Relaxed structures: BC31

A second B atom was put on C sites at different distances from the first, in B-doped C. All runs used one cell of 32 atoms, in which the atoms and the in-plane lattice relaxed.

A sheet of BC31, spin-polarized, relaxed in PBEsol (GPAW):
32
Lattice="0 9.8853 0 -8.5609 -4.9426 0 0 0 13" pbc="T T F"
C -7.132 -2.468 6.5
C -4.282 -2.469 6.5
C -6.425 -1.242 6.5
C -4.991 -1.24 6.5
C -8.559 0 6.5
C -7.139 0 6.5
C -4.273 0 6.5
C -2.858 0 6.5
B 0 0 6.5
C -6.425 1.242 6.5
C -4.991 1.24 6.5
C -2.153 1.257 6.5
C -0.745 1.291 6.5
C -7.132 2.468 6.5
C -4.282 2.469 6.5
C -2.863 2.479 6.5
C -0.012 2.493 6.5
C -6.396 3.706 6.5
C -4.983 3.703 6.5
C -2.142 3.71 6.5
C -0.715 3.718 6.5
C -7.07 4.943 6.5
C -4.277 4.943 6.5
C -2.854 4.943 6.5
C -6.396 6.179 6.5
C -4.983 6.182 6.5
C -2.142 6.176 6.5
C -0.715 6.167 6.5
C -2.863 7.407 6.5
C -0.012 7.392 6.5
C -2.153 8.629 6.5
C -0.745 8.594 6.5

A sheet of BC15, close pair, relaxed in PBEsol (GPAW):
32
Lattice="-0.007 9.9382 0 -8.6102 -4.963 0 0 0 13" pbc="T T F"
B -8.575 -4.902 6.5
C -7.171 -2.471 6.5
C -4.319 -2.484 6.5
C -2.241 -1.261 6.5
C -6.465 -1.248 6.5
C -5.025 -1.243 6.5
C -8.609 -0.007 6.5
C -7.181 0.002 6.5
C -4.315 0.004 6.5
C -2.9 -0.004 6.5
C -6.456 1.24 6.5
C -5.022 1.252 6.5
C -2.164 1.272 6.5
C -0.746 1.329 6.5
C -8.588 2.404 6.5
C -7.171 2.461 6.5
C -4.312 2.481 6.5
C -2.878 2.493 6.5
C -0.014 2.52 6.5
C -6.434 3.738 6.5
C -5.019 3.729 6.5
C -2.153 3.731 6.5
C -0.725 3.74 6.5
C -7.093 4.994 6.5
C -4.31 4.976 6.5
C -2.869 4.982 6.5
C -6.428 6.223 6.5
C -5.015 6.217 6.5
C -2.163 6.204 6.5
C -0.71 6.177 6.5
C -2.913 7.449 6.5
B -0.759 8.635 6.5

A sheet of BC15, middle pair, relaxed in PBEsol (GPAW):
32
Lattice="-0.0059 9.9344 0 -8.6063 -4.9621 0 0 0 13" pbc="T T F"
C -6.437 -3.69 6.5
C -7.168 -2.46 6.5
C -4.306 -2.483 6.5
C -6.457 -1.241 6.5
C -5.02 -1.237 6.5
C -7.181 -0.005 6.5
C -4.299 0.012 6.5
C -2.868 0.008 6.5
B -0.007 0.013 6.5
C -6.477 1.23 6.5
C -5.018 1.25 6.5
C -2.165 1.259 6.5
C -0.754 1.303 6.5
C -7.212 2.428 6.5
C -4.286 2.484 6.5
C -2.869 2.489 6.5
C -0.014 2.504 6.5
B -6.444 3.73 6.5
C -4.954 3.728 6.5
C -2.155 3.726 6.5
C -0.72 3.734 6.5
C -7.138 5.039 6.5
C -4.284 4.969 6.5
C -2.865 4.973 6.5
C -0.004 4.959 6.5
C -5.011 6.226 6.5
C -2.162 6.205 6.5
C -0.735 6.185 6.5
C -2.879 7.442 6.5
C -0.035 7.397 6.5
C -0.756 8.631 6.5
C -2.161 8.669 6.5

A sheet of BC15, far pair, relaxed in PBEsol (GPAW):
32
Lattice="0.0137 9.9261 0 -8.6211 -4.975 0 0 0 13" pbc="T T F"
C -7.18 -2.492 6.5
C -4.327 -2.481 6.5
C -6.461 -1.262 6.5
C -5.027 -1.252 6.5
C -8.578 -0.063 6.5
C -7.172 -0.03 6.5
C -4.302 -0.011 6.5
C -2.875 -0.016 6.5
B 0 0.01 6.5
C -6.455 1.244 6.5
C -5.028 1.239 6.5
C -2.158 1.258 6.5
C -0.753 1.291 6.5
C -8.588 2.506 6.5
C -7.154 2.491 6.5
C -4.304 2.479 6.5
C -2.869 2.49 6.5
C -0.009 2.492 6.5
C -6.418 3.72 6.5
C -5.004 3.709 6.5
C -2.15 3.72 6.5
C -0.7 3.711 6.5
C -7.103 4.953 6.5
C -4.308 4.955 6.5
C -2.887 4.96 6.5
C -6.429 6.194 6.5
C -5.009 6.199 6.5
C -2.213 6.201 6.5
B -0.709 6.193 6.5
C -2.899 7.434 6.5
C -0.729 8.649 6.5
C -2.162 8.663 6.5
